Computed properties of NbNBr (Pmn21)

NbNBr was modelled from NbNF (Pmn21; itself made from NbO2 by substitution) by replacing F by Br.

The geometry is from r2SCAN (VASP, 520 eV cutoff) under symmetry constraints. Values from PBEsol (Quantum ESPRESSO) and the machine-learned potential SevenNet-0 follow a separate relaxation.

Computing times, on virtual CPUs of a shared Intel Xeon server
Method | k-points | One run
r2SCAN (VASP) | 12×6×7 | not given
r2SCAN (GPAW) | 12×6×7 | 7.2 min on 8 CPUs
PBEsol (Quantum ESPRESSO) | 12×6×7 | not given
TPSS (VASP) | 12×6×7 | not given
SevenNet-0 | n/a | under 1 s on 1 CPU
One run is the wall time to compute the 6-atom cell from scratch, at fixed geometry with those k-points, plus any analysis of its bands, orbitals and charges, which differs between methods.

An atom moved by 0.9 Å as the cell relaxed, so its bonds may not be those that it was built with. The cell's proportions changed by 48% as it relaxed. A machine-learned potential finds that this structure, once disturbed, distorts and gains at least 43 meV per atom. The formation energy's elemental references include the Br2 molecule. The density of states is a broadened average over interpolated bands, and can be 20% or more from the value at the Fermi level itself.

data_NbNBr
_symmetry_space_group_name_H-M 'Pmn21'
_symmetry_Int_Tables_number 31
_cell_length_a 3.253
_cell_length_b 8.38
_cell_length_c 5.003
_cell_angle_alpha 90
_cell_angle_beta 90
_cell_angle_gamma 90
loop_
_atom_site_label
_atom_site_fract_x
_atom_site_fract_y
_atom_site_fract_z
N1 0 0.4399 0.7203
Br1 0 0.1654 0.3058
Nb1 0 0.6034 0.9739

Property | Method and value
Formation energy (eV/atom) | r2SCAN gives −1.040, PBEsol gives −0.929, SevenNet-0 gives −0.879
Volume per atom (Å³) | r2SCAN gives 22.73, PBEsol gives 22.11, SevenNet-0 gives 24.90
Density of states at E_F (states/eV per atom) | r2SCAN gives 0.42, PBEsol gives 0.44

It has no band gap in r2SCAN, and the states at the Fermi level are mainly Nb d. Local-orbital LDA in the program SIESTA disagrees on the volume per atom, giving 19.89 Å³.

At 0 K, SevenNet-0 finds almost no stiffness against one strain.